Relaxed structures: InN

In InN, every In atom was replaced by Al or Ga. Each began in the structure of InN, and the atoms and the lattice relaxed within its symmetry.

InN (P63mc), relaxed in revPBE+D3 (GPAW):
{"group": "P6_3mc", "cell": {"a": 3.55, "c": 5.762}, "sites": [["In", "2b", "1/3", "2/3", 0.9991], ["N", "2b", "1/3", "2/3", 0.3764]]}

InN (P63mc), relaxed in vdW-DF-C09 (SIESTA):
{"group": "P6_3mc", "cell": {"a": 3.575, "c": 5.778}, "sites": [["In", "2b", "1/3", "2/3", 0.9982], ["N", "2b", "1/3", "2/3", 0.3773]]}

AlN (P63mc), relaxed in revPBE+D3 (GPAW):
{"group": "P6_3mc", "cell": {"a": 3.114, "c": 5.012}, "sites": [["Al", "2b", "1/3", "2/3", 0.9976], ["N", "2b", "1/3", "2/3", 0.3779]]}

AlN (P63mc), relaxed in vdW-DF-C09 (SIESTA):
{"group": "P6_3mc", "cell": {"a": 3.126, "c": 5.015}, "sites": [["Al", "2b", "1/3", "2/3", 0.997], ["N", "2b", "1/3", "2/3", 0.3785]]}

GaN (P63mc), relaxed in revPBE+D3 (GPAW):
{"group": "P6_3mc", "cell": {"a": 3.232, "c": 5.283}, "sites": [["Ga", "2b", "1/3", "2/3", 0], ["N", "2b", "1/3", "2/3", 0.3755]]}

GaN (P63mc), relaxed in vdW-DF-C09 (SIESTA):
{"group": "P6_3mc", "cell": {"a": 3.204, "c": 5.223}, "sites": [["Ga", "2b", "1/3", "2/3", 0.9995], ["N", "2b", "1/3", "2/3", 0.376]]}
